Relaxed structures: PdAu2Zn6

Films of PdAu2Zn6 were cut with (001) or (100) faces. Each has the bulk's composition, and bare surfaces. Indices refer to the conventional cell of the ordered crystal (C2/m). The in-plane lattice was held at the bulk's, and all atoms relaxed.

The (001) surface of PdAu2Zn6 (C2/m), 7.8 Å film, relaxed in r2SCAN:
9
Lattice="4.8702 0.0094 0 -1.4586 3.4662 0 0 0 19.6093" pbc="T T F"
Au 3.903 1.642 6.695
Zn 1.542 2.689 6.966
Zn 0.88 0.37 7.976
Zn 3.044 1.281 9.12
Pd 0.692 2.331 9.805
Zn 3.21 3.391 10.489
Zn 1.963 0.826 11.634
Zn -0.158 1.973 12.644
Au 2.351 3.029 12.914

The (001) surface of PdAu2Zn6 (C2/m), 7.8 Å film, relaxed in PBEsol:
9
Lattice="4.8394 0 0 -1.4561 3.4602 0 0 0 19.6093" pbc="T T F"
Au 3.883 1.634 6.702
Zn 1.536 2.683 7.026
Zn 0.854 0.36 8.001
Zn 3.028 1.274 9.116
Pd 0.683 2.324 9.805
Zn 3.178 3.374 10.494
Zn 1.968 0.828 11.609
Zn -0.17 1.965 12.584
Au 2.322 3.014 12.907
